Relaxed structures: ScN

In ScN, one N atom in 16 was replaced by C, O or Si. All runs used one cell of 32 atoms, in which the atoms and the lattice relaxed.

C substituting for N in ScN (Fm-3m), 1 in 16, relaxed in PBE (VASP):
{"group": "Im-3m", "cell": {"a": 9.057}, "sites": [["C", "2a", 0, 0, 0], ["N", "6b", 0, 0, 0.5], ["N", "24h", 0, 0.251, 0.251], ["Sc", "8c", 0.25, 0.25, 0.25], ["Sc", "12d", 0, 0.25, 0.5], ["Sc", "12e", 0, 0, 0.2515]]}

Si substituting for N in ScN (Fm-3m), 1 in 16, relaxed in PBE (VASP):
{"group": "Im-3m", "cell": {"a": 9.164}, "sites": [["N", "6b", 0, 0, 0.5], ["N", "24h", 0, 0.253, 0.253], ["Sc", "8c", 0.25, 0.25, 0.25], ["Sc", "12d", 0, 0.25, 0.5], ["Sc", "12e", 0, 0, 0.2681], ["Si", "2a", 0, 0, 0]]}
